Relaxed structures: HfZrNbN3

Films of HfZrNbN3 with (100) faces were cut to different thicknesses. Each has the bulk's composition, and bare surfaces. Indices refer to the conventional cell of the ordered crystal (P21/m). On the hexagonal axes of the simpler crystal in which Nb and Hf aren't told apart, (100) is of the type {10-10}. The in-plane lattice was held at the bulk's, and all atoms relaxed.

The (100) surface of HfZrNbN3 (P21/m), 5.6 Å film, relaxed in PBE (Quantum ESPRESSO):
12
Lattice="3.1829 0 0 0 7.8014 0 0 0 17.7226" pbc="T T F"
N 0.796 6.583 6.678
Nb 0.796 2.558 6.914
Zr 2.387 7.645 7.331
N 2.387 3.828 7.425
Hf 0.796 5.141 8.177
N 0.796 1.332 8.465
N 2.387 6.489 9.258
Hf 2.387 2.68 9.546
N 0.796 3.993 10.298
Zr 0.796 0.176 10.392
Nb 2.387 5.263 10.808
N 2.387 1.238 11.045

The (100) surface of HfZrNbN3 (P21/m), 11.2 Å film, relaxed in PBE (Quantum ESPRESSO):
24
Lattice="3.1829 0 0 0 7.8014 0 0 0 23.3059" pbc="T T F"
N 0.796 6.591 6.745
Nb 0.796 2.649 6.839
Zr 2.387 7.738 7.275
N 2.387 3.873 7.484
Hf 0.796 5.213 8.285
N 0.796 1.351 8.436
N 2.387 6.504 9.293
Hf 2.387 2.622 9.401
Zr 0.796 0.028 10.223
N 0.796 3.953 10.2
N 2.387 1.336 11.234
Nb 2.387 5.119 11.253
Nb 0.796 2.722 12.053
N 0.796 6.505 12.072
Zr 2.387 0.011 13.083
N 2.387 3.887 13.106
Hf 0.796 5.218 13.905
N 0.796 1.336 14.013
N 2.387 6.49 14.869
Hf 2.387 2.628 15.021
N 0.796 3.967 15.822
Zr 0.796 0.103 16.031
Nb 2.387 5.191 16.467
N 2.387 1.249 16.561

The (100) surface of HfZrNbN3 (P21/m), 16.7 Å film, relaxed in PBE (Quantum ESPRESSO):
36
Lattice="3.1829 0 0 0 7.8014 0 0 0 28.8892" pbc="T T F"
N 0.796 6.612 6.737
Nb 0.796 2.667 6.821
Zr 2.387 7.756 7.272
N 2.387 3.89 7.472
Hf 0.796 5.224 8.272
N 0.796 1.357 8.435
N 2.387 6.51 9.283
Hf 2.387 2.641 9.383
Zr 0.796 0.021 10.227
N 0.796 3.961 10.204
N 2.387 1.363 11.197
Nb 2.387 5.136 11.252
Nb 0.796 2.739 12.082
N 0.796 6.506 12.09
Zr 2.387 0.052 13.041
N 2.387 3.922 13.128
Hf 0.796 5.25 13.945
N 0.796 1.389 13.972
Hf 2.387 2.61 14.944
N 2.387 6.471 14.917
Zr 0.796 0.006 15.848
N 0.796 3.938 15.761
N 2.387 1.354 16.799
Nb 2.387 5.121 16.807
Nb 0.796 2.724 17.637
N 0.796 6.497 17.692
Zr 2.387 0.038 18.662
N 2.387 3.899 18.685
Hf 0.796 5.219 19.506
N 0.796 1.35 19.606
N 2.387 6.503 20.454
Hf 2.387 2.636 20.617
N 0.796 3.97 21.417
Zr 0.796 0.104 21.617
Nb 2.387 5.193 22.068
N 2.387 1.248 22.152
